Relaxed structures: Mo3Cr5

In Mo3Cr5, every Cr atom was replaced by Mn, Ta or Re. Each began in the structure of Mo3Cr5, and the atoms and the lattice relaxed within its symmetry.

Mo3Cr5 (P4/mmm), relaxed in PBEsol (Quantum ESPRESSO):
{"group": "P4/mmm", "cell": {"a": 2.945, "c": 11.775}, "sites": [["Cr", "1b", 0, 0, 0.5], ["Cr", "2g", 0, 0, 0.2446], ["Cr", "2h", 0.5, 0.5, 0.1275], ["Mo", "1a", 0, 0, 0], ["Mo", "2h", 0.5, 0.5, 0.3722]]}

Mo3Cr5 (P4/mmm), relaxed in LDA (VASP):
{"group": "P4/mmm", "cell": {"a": 2.924, "c": 11.694}, "sites": [["Cr", "1b", 0, 0, 0.5], ["Cr", "2g", 0, 0, 0.2439], ["Cr", "2h", 0.5, 0.5, 0.128], ["Mo", "1a", 0, 0, 0], ["Mo", "2h", 0.5, 0.5, 0.3721]]}

Mo3Mn5 (P4/mmm), spin-polarized, relaxed in LDA (VASP):
{"group": "P4/mmm", "cell": {"a": 2.931, "c": 11.346}, "sites": [["Mn", "1b", 0, 0, 0.5], ["Mn", "2g", 0, 0, 0.248], ["Mn", "2h", 0.5, 0.5, 0.1258], ["Mo", "1a", 0, 0, 0], ["Mo", "2h", 0.5, 0.5, 0.3681]]}

Mo3Mn5 (P4/mmm), spin-polarized, relaxed in r2SCAN (VASP) (doubtful):
{"group": "P4/mmm", "cell": {"a": 3.158, "c": 11.661}, "sites": [["Mn", "1b", 0, 0, 0.5], ["Mn", "2g", 0, 0, 0.253], ["Mn", "2h", 0.5, 0.5, 0.1184], ["Mo", "1a", 0, 0, 0], ["Mo", "2h", 0.5, 0.5, 0.3651]]}

Mo3Ta5 (P4/mmm), relaxed in PBEsol (Quantum ESPRESSO):
{"group": "P4/mmm", "cell": {"a": 3.208, "c": 12.898}, "sites": [["Mo", "1a", 0, 0, 0], ["Mo", "2h", 0.5, 0.5, 0.3754], ["Ta", "1b", 0, 0, 0.5], ["Ta", "2g", 0, 0, 0.2564], ["Ta", "2h", 0.5, 0.5, 0.1208]]}

Mo3Ta5 (P4/mmm), relaxed in LDA (VASP):
{"group": "P4/mmm", "cell": {"a": 3.191, "c": 12.833}, "sites": [["Mo", "1a", 0, 0, 0], ["Mo", "2h", 0.5, 0.5, 0.3754], ["Ta", "1b", 0, 0, 0.5], ["Ta", "2g", 0, 0, 0.256], ["Ta", "2h", 0.5, 0.5, 0.1211]]}

Mo3Re5 (P4/mmm), unstable to distortion according to a learned potential, relaxed in LDA (VASP):
{"group": "P4/mmm", "cell": {"a": 3.089, "c": 12.37}, "sites": [["Mo", "1a", 0, 0, 0], ["Mo", "2h", 0.5, 0.5, 0.3755], ["Re", "1b", 0, 0, 0.5], ["Re", "2g", 0, 0, 0.2503], ["Re", "2h", 0.5, 0.5, 0.124]]}

Mo3Re5 (P4/mmm), unstable to distortion according to a learned potential, relaxed in r2SCAN (VASP):
{"group": "P4/mmm", "cell": {"a": 3.116, "c": 12.481}, "sites": [["Mo", "1a", 0, 0, 0], ["Mo", "2h", 0.5, 0.5, 0.3751], ["Re", "1b", 0, 0, 0.5], ["Re", "2g", 0, 0, 0.25], ["Re", "2h", 0.5, 0.5, 0.124]]}

Mo3Re5 (P4/mmm), held on the lattice of Mo3Cr5, relaxed in PBEsol (Quantum ESPRESSO):
{"group": "P4/mmm", "cell": {"a": 2.945, "c": 11.775}, "sites": [["Mo", "1a", 0, 0, 0], ["Mo", "2h", 0.5, 0.5, 0.3759], ["Re", "1b", 0, 0, 0.5], ["Re", "2g", 0, 0, 0.2508], ["Re", "2h", 0.5, 0.5, 0.1239]]}

Mo3Re5 (P4/mmm), held on the lattice of Mo3Cr5, relaxed in LDA (VASP):
{"group": "P4/mmm", "cell": {"a": 2.924, "c": 11.694}, "sites": [["Mo", "1a", 0, 0, 0], ["Mo", "2h", 0.5, 0.5, 0.376], ["Re", "1b", 0, 0, 0.5], ["Re", "2g", 0, 0, 0.2509], ["Re", "2h", 0.5, 0.5, 0.1239]]}

Mo3Re5 (P4/mmm), held on the lattice of Mo3Cr5, relaxed in r2SCAN (VASP):
{"group": "P4/mmm", "cell": {"a": 2.963, "c": 11.845}, "sites": [["Mo", "1a", 0, 0, 0], ["Mo", "2h", 0.5, 0.5, 0.3755], ["Re", "1b", 0, 0, 0.5], ["Re", "2g", 0, 0, 0.2504], ["Re", "2h", 0.5, 0.5, 0.1242]]}
